Relaxed structures: Cu2ZnSnS4

Shear strain was applied to Cu2ZnSnS4 between [110] and [001]. The strain is the decrease of the right angle between them, in hundredths of a radian. Indices refer to the conventional cell of the ordered crystal (I-42m). On the tetragonal axes of the simpler crystal in which Zn and Sn aren't told apart, [001] is of the type <001> and [110] is of the type <100>. Only the atoms relaxed in the strained cells.

Cu2ZnSnS4 (I-42m), +0.75% shear strain between [110] and [001], relaxed in PBEsol (GPAW):
{"group": "Cm", "cell": {"a": 7.607, "b": 7.607, "c": 6.573, "beta": 124.92}, "sites": [["Cu", "4b", 0.4995, 0.25, 0.5], ["S", "2a", 0.1075, 0, 0.7319], ["S", "2a", 0.1254, 0.5, 0.7318], ["S", "4b", 0.1347, 0.241, 0.2682], ["Sn", "2a", 0.4994, 0, 0], ["Zn", "2a", 0.4994, 0.5, 0]]}

Cu2ZnSnS4 (I-42m), +1.5% shear strain between [110] and [001], relaxed in PBEsol (GPAW):
{"group": "Cm", "cell": {"a": 7.607, "b": 7.607, "c": 6.55, "beta": 124.64}, "sites": [["Cu", "4b", 0.4989, 0.2499, 0.5], ["S", "2a", 0.108, 0, 0.7319], ["S", "2a", 0.1259, 0.5, 0.7318], ["S", "4b", 0.1353, 0.241, 0.2681], ["Sn", "2a", 0.4988, 0, 0.0001], ["Zn", "2a", 0.4988, 0.5, 0]]}

Cu2ZnSnS4 (I-42m), +2.25% shear strain between [110] and [001], relaxed in PBEsol (GPAW):
{"group": "Cm", "cell": {"a": 7.608, "b": 7.607, "c": 6.527, "beta": 124.35}, "sites": [["Cu", "4b", 0.4984, 0.2499, 0.5], ["S", "2a", 0.1086, 0, 0.7319], ["S", "2a", 0.1264, 0.5, 0.7318], ["S", "4b", 0.1359, 0.241, 0.2681], ["Sn", "2a", 0.4983, 0, 0.0001], ["Zn", "2a", 0.4982, 0.5, 0]]}
